Trigonal WTa2Mo6 from first principles

WTa2Mo6 was built from TiTa2Mo6 (P-31m) by replacing Ti by W.

Method
We optimised the atoms and lattice with plane-wave r2SCAN in our DFT code, keeping the symmetry. For comparison we relaxed it with the hybrid HSE06 (our DFT code) and PBEsol (our DFT code).

Computing times, on virtual CPUs of a shared AMD EPYC server
Method | k-points | One run
r2SCAN (our DFT code) | 5×5×11 | 52 s on 1 CPU
PBEsol (our DFT code) | 5×5×11 | 28 s on 1 CPU
MS1 (VASP) | 5×5×11 | not given
LAK (VASP) | 5×5×11 | not given
HSE06 (our DFT code) | 5×5×10 | 39 s on 6 CPUs
HSE12s+SOC (our DFT code) | 5×5×10 | 2.4 min on 16 CPUs
One run is the wall time to compute the 9-atom cell from scratch, at fixed geometry with those k-points, plus any analysis of its bands, orbitals and charges, which differs between methods.

The resistivity is only the part that phonons cause in a perfect, ordered crystal, by the Boltzmann equation with harmonic phonons and no thermal expansion. In tests, half of 74 compounds measured 1.1 to 2 times r2SCAN's value, or 1.2 to 2.1 times PBEsol's, in part from their defects. A quarter measured more, carbides often several times as much, and a few about a third less than was computed. Spin-orbit coupling is left out, and can matter with Ta or W: in tests with Ta, W, Re, Ir and Pt, leaving it out put the resistivity 4 to 36% low. The mean over directions is the inverse of the mean conductivity, and is near a polycrystal's value. HSE06 tends to make a metal's bands too wide and its moments too large, so a GGA is often nearer to measurement.

Structure
The crystal is trigonal (P-31m). Its primitive cell in POSCAR format:
WTa2Mo6
1.0
7.7722 0 0
-3.8861 6.7309 0
0 0 2.7746
W Mo Ta
1 6 2
Direct
0 0 0
0.3304 0 0.34
0.6696 0 0.66
0 0.3304 0.34
0 0.6696 0.66
0.6696 0.6696 0.34
0.3304 0.3304 0.66
0.3333 0.6667 0
0.6667 0.3333 0

Stability
At 0 K, r2SCAN finds no imaginary vibration in a supercell of 180 atoms.

Properties
Method | Formation energy (eV/atom) | Volume per atom (Å³) | Resistivity from phonons at 300 K (mean over directions), in μΩ cm | Bulk modulus (GPa)
r2SCAN | −0.082 | 16.13 | 5.69 | n/a
HSE06 | −0.094 | 15.95 | n/a | n/a
PBEsol | −0.080 | 15.81 | 5.23 | 270

It has no band gap in r2SCAN. It has none in HSE06 or HSE12s+SOC either.